Crystal record: Pd6AlSb (Amm2)

This crystal was derived from Pd6AlSb (P4/mmm) by rearranging the Al and Sb atoms into a pattern of space group Amm2.

Our DFT code relaxed the cell in r2SCAN, with our DFT code's soft PAW datasets, plane waves to 500 eV, Gaussian smearing of 0.1 eV. That geometry also served for the hybrid HSE06 (our DFT code). A copy was also relaxed with PBEsol (our DFT code).

Computing times, on virtual CPUs of a shared AMD EPYC server
Method | k-points | One run
r2SCAN (our DFT code) | 6×4×6 | 6 min on 2 CPUs
r2SCAN (VASP) | 6×4×6 | not given
PBEsol (our DFT code) | 6×4×6 | 4.2 min on 2 CPUs
r2SCAN+SOC (our DFT code) | 6×4×6 | 7.4 min on 8 CPUs
HSE06 (our DFT code) | 6×4×6 | 6.5 min on 16 CPUs
One run is the wall time to compute the 24-atom cell from scratch, at fixed geometry with those k-points, plus any analysis of its bands, orbitals and charges, which differs between methods.

HSE06 tends to make a metal's bands too wide and its moments too large, so a GGA is often nearer to measurement. The density of states is a broadened average over interpolated bands, and can be 20% or more from the value at the Fermi level itself. The k-mesh alone can make changes of about 3% in the density of states, so its trend here is hardly resolved.

data_Pd6AlSb
_symmetry_space_group_name_H-M 'Amm2'
_symmetry_Int_Tables_number 38
_cell_length_a 7.871
_cell_length_b 5.582
_cell_length_c 16.767
_cell_angle_alpha 90
_cell_angle_beta 90
_cell_angle_gamma 90
loop_
_atom_site_label
_atom_site_fract_x
_atom_site_fract_y
_atom_site_fract_z
Al1 0 0 0.4981
Al2 0 0 0.8378
Sb1 0 0 0.1627
Pd1 0 0 0.9971
Pd2 0 0 0.3377
Pd3 0 0 0.6654
Pd4 0.5 0 0.0001
Pd5 0.5 0 0.3353
Pd6 0.5 0 0.6646
Pd7 0.2472 0.2469 0.418
Pd8 0.2427 0.2534 0.2518
Pd9 0.2504 0.2567 0.0804
Al3 0.5 0 0.4978
Sb2 0.5 0 0.8364
Sb3 0.5 0 0.1663

At 0 K, the machine-learned potential PET-OMAD-S finds no imaginary vibration in a supercell of 48 atoms. In r2SCAN another ordering, of space group P4/mmm, lies 3 meV/atom lower.

Property | Method and value
Formation energy (eV/atom) | r2SCAN gives −0.519, PBEsol gives −0.544
Volume per atom (Å³) | r2SCAN gives 15.35, PBEsol gives 15.04
Density of states within 0.4 eV of E_F (states/eV per atom) | r2SCAN gives 0.43, HSE06 gives 0.27, PBEsol gives 0.45

It has no band gap in r2SCAN, and the states at the Fermi level are mainly Pd d. It has none in HSE06 either.